Relaxed structures: In3B2P2As3

In In3B2P2As3, one P atom in 6 (3-fold site) was replaced by Si or Sb. All runs used one cell of 30 atoms, in which the atoms and the lattice relaxed.

Si substituting for P (3-fold site) in In3B2P2As3 (Cm), 1 in 6, relaxed in r2SCAN:
30
Lattice="-1.471 -3.7421 5.2541 1.4718 -7.4859 -5.2551 8.908 1.8711 5.3822" pbc="T T T"
In 3.124 -7.505 -3.372
As 2.559 -5.613 -1.721
As 6.959 -5.593 -1.198
In 4.59 -5.631 -0.106
As 9.931 -5.574 0.354
B 7.855 -5.592 0.754
P 4.196 -7.485 1.517
P 4.207 -3.749 1.495
Si 7.391 -7.481 1.752
P 7.411 -3.742 1.782
In 1.646 -7.485 1.85
In 1.649 -3.726 1.879
B 5.673 -3.743 2.828
B 5.685 -0.001 2.843
B 5.639 -7.484 2.86
As 1.079 -5.615 3.533
As 1.105 -1.872 3.586
In 8.886 -7.486 3.804
In 8.887 -3.768 3.857
As 5.508 -1.895 4.049
As 5.468 -5.613 4.066
In 3.1 -5.6 5.154
In 3.147 -1.866 5.163
As 8.444 -5.635 5.604
As 8.455 -1.889 5.587
B 6.382 -5.613 6.028
B 6.387 -1.894 6.013
P 2.743 -3.734 6.775
P 5.949 -3.75 7.047
In 7.403 -3.719 9.139

Si substituting for P (3-fold site) in In3B2P2As3 (Cm), 1 in 6, relaxed in PBEsol (doubtful: it relaxed to a cell whose proportions differ from the given one's by over 8%):
30
Lattice="-1.4592 -3.6949 5.2173 1.4604 -7.3924 -5.2188 8.8919 1.8476 5.36" pbc="T T T"
In 3.12 -7.418 -3.355
As 2.543 -5.538 -1.69
As 6.962 -5.521 -1.187
In 4.592 -5.559 -0.11
As 9.893 -5.496 0.378
B 7.822 -5.506 0.761
P 4.207 -7.389 1.527
P 4.204 -3.703 1.507
Si 7.352 -7.387 1.721
In 1.66 -7.392 1.809
P 7.381 -3.693 1.763
In 1.653 -3.673 1.864
B 5.67 -3.7 2.823
B 5.685 -0.001 2.846
B 5.634 -7.385 2.867
As 1.072 -5.556 3.53
As 1.092 -1.845 3.603
In 8.85 -7.394 3.763
In 8.857 -3.722 3.826
As 5.479 -5.541 4.043
As 5.525 -1.874 4.023
In 3.11 -5.526 5.119
In 3.168 -1.844 5.13
As 8.415 -5.572 5.586
As 8.427 -1.868 5.576
B 6.358 -5.543 6.005
B 6.365 -1.889 5.986
P 2.755 -3.686 6.756
P 5.933 -3.706 6.993
In 7.382 -3.67 9.078

Si substituting for P (3-fold site) in In3B2P2As3 (Cm), 1 in 6, relaxed in HSE06:
30
Lattice="-1.4683 -3.7255 5.2462 1.4693 -7.4535 -5.2477 8.8851 1.863 5.3724" pbc="T T T"
In 3.121 -7.472 -3.368
As 2.552 -5.589 -1.713
As 6.947 -5.568 -1.203
In 4.585 -5.607 -0.104
As 9.903 -5.547 0.355
B 7.83 -5.56 0.748
P 4.186 -7.452 1.515
P 4.199 -3.733 1.493
Si 7.366 -7.448 1.74
In 1.644 -7.454 1.846
P 7.389 -3.724 1.772
In 1.648 -3.71 1.875
B 5.661 -3.727 2.828
B 5.673 -0.001 2.846
B 5.624 -7.45 2.862
As 1.073 -5.592 3.532
As 1.103 -1.863 3.586
In 8.865 -7.453 3.787
In 8.861 -3.752 3.841
As 5.499 -1.887 4.038
As 5.459 -5.588 4.055
In 3.096 -5.574 5.148
In 3.146 -1.857 5.159
As 8.419 -5.612 5.596
As 8.429 -1.882 5.58
B 6.359 -5.589 6.018
B 6.366 -1.894 6
P 2.738 -3.718 6.766
P 5.931 -3.735 7.029
In 7.379 -3.701 9.118

Sb substituting for P (3-fold site) in In3B2P2As3 (Cm), 1 in 6, relaxed in r2SCAN:
30
Lattice="-1.4849 -3.8593 5.2533 1.4868 -7.7205 -5.2542 8.9096 1.9288 5.3566" pbc="T T T"
In 3.147 -7.709 -3.365
As 2.575 -5.799 -1.78
As 6.918 -5.734 -1.206
In 4.541 -5.818 -0.095
As 9.97 -5.774 0.296
B 7.908 -5.575 0.665
P 4.199 -3.876 1.448
P 4.13 -7.719 1.49
Sb 7.465 -7.712 1.776
P 7.43 -3.817 1.757
In 1.583 -7.689 1.915
In 1.637 -3.897 1.888
B 5.661 -3.866 2.775
B 5.699 -0.009 2.792
B 5.484 -7.704 2.921
As 1.053 -5.773 3.532
As 1.209 -1.933 3.475
In 8.908 -3.898 3.841
In 8.857 0.002 3.9
In 9.073 -7.69 4.007
As 5.494 -1.996 4.01
As 5.414 -5.782 4.062
In 3.048 -5.771 5.174
In 3.135 -1.919 5.182
As 8.499 -1.987 5.506
As 8.436 -5.755 5.573
B 6.453 -2.143 5.912
B 6.372 -5.803 5.998
P 2.741 -3.844 6.743
P 5.963 -3.92 7.02

Sb substituting for P (3-fold site) in In3B2P2As3 (Cm), 1 in 6, relaxed in PBEsol (doubtful: it relaxed to a cell whose proportions differ from the given one's by over 8%):
30
Lattice="-1.4734 -3.8131 5.2143 1.4756 -7.6261 -5.2137 8.9001 1.9045 5.3327" pbc="T T T"
In 3.152 -7.612 -3.36
As 2.555 -5.732 -1.745
As 6.922 -5.674 -1.196
In 4.546 -5.755 -0.1
As 9.936 -5.705 0.325
B 7.881 -5.502 0.674
P 4.13 -7.625 1.502
P 4.203 -3.834 1.454
P 7.4 -3.767 1.739
Sb 7.444 -7.621 1.76
In 1.589 -7.587 1.901
In 1.648 -3.86 1.855
B 5.66 -3.825 2.774
B 5.701 -0.003 2.807
B 5.483 -7.609 2.917
As 1.044 -5.694 3.544
As 1.21 -1.912 3.46
In 8.881 -3.858 3.802
In 8.829 0 3.869
In 9.057 -7.592 3.982
As 5.43 -5.708 4.034
As 5.509 -1.967 3.984
In 3.068 -5.698 5.14
In 3.151 -1.895 5.142
As 8.477 -1.97 5.49
As 8.411 -5.68 5.568
B 6.437 -2.128 5.887
B 6.35 -5.73 5.976
P 2.761 -3.794 6.72
P 5.948 -3.877 6.967

Sb substituting for P (3-fold site) in In3B2P2As3 (Cm), 1 in 6, relaxed in HSE06:
30
Lattice="-1.4831 -3.8439 5.2462 1.4845 -7.6878 -5.2458 8.888 1.9206 5.3459" pbc="T T T"
In 3.141 -7.678 -3.362
As 2.568 -5.776 -1.776
As 6.905 -5.718 -1.209
In 4.533 -5.795 -0.095
As 9.944 -5.75 0.292
B 7.887 -5.56 0.664
P 4.191 -3.86 1.447
P 4.123 -7.688 1.488
P 7.41 -3.802 1.749
Sb 7.446 -7.681 1.767
In 1.579 -7.658 1.912
In 1.634 -3.881 1.881
B 5.649 -3.853 2.778
B 5.685 -0.004 2.801
B 5.477 -7.673 2.917
As 1.051 -5.748 3.528
As 1.205 -1.927 3.47
In 8.883 -3.881 3.829
In 8.835 0.002 3.887
In 9.049 -7.656 3.997
As 5.484 -1.983 4.001
As 5.405 -5.756 4.052
In 3.044 -5.747 5.167
In 3.129 -1.913 5.174
As 8.474 -1.978 5.494
As 8.41 -5.729 5.564
B 6.431 -2.127 5.905
B 6.35 -5.777 5.99
P 2.735 -3.828 6.735
P 5.944 -3.902 7.006
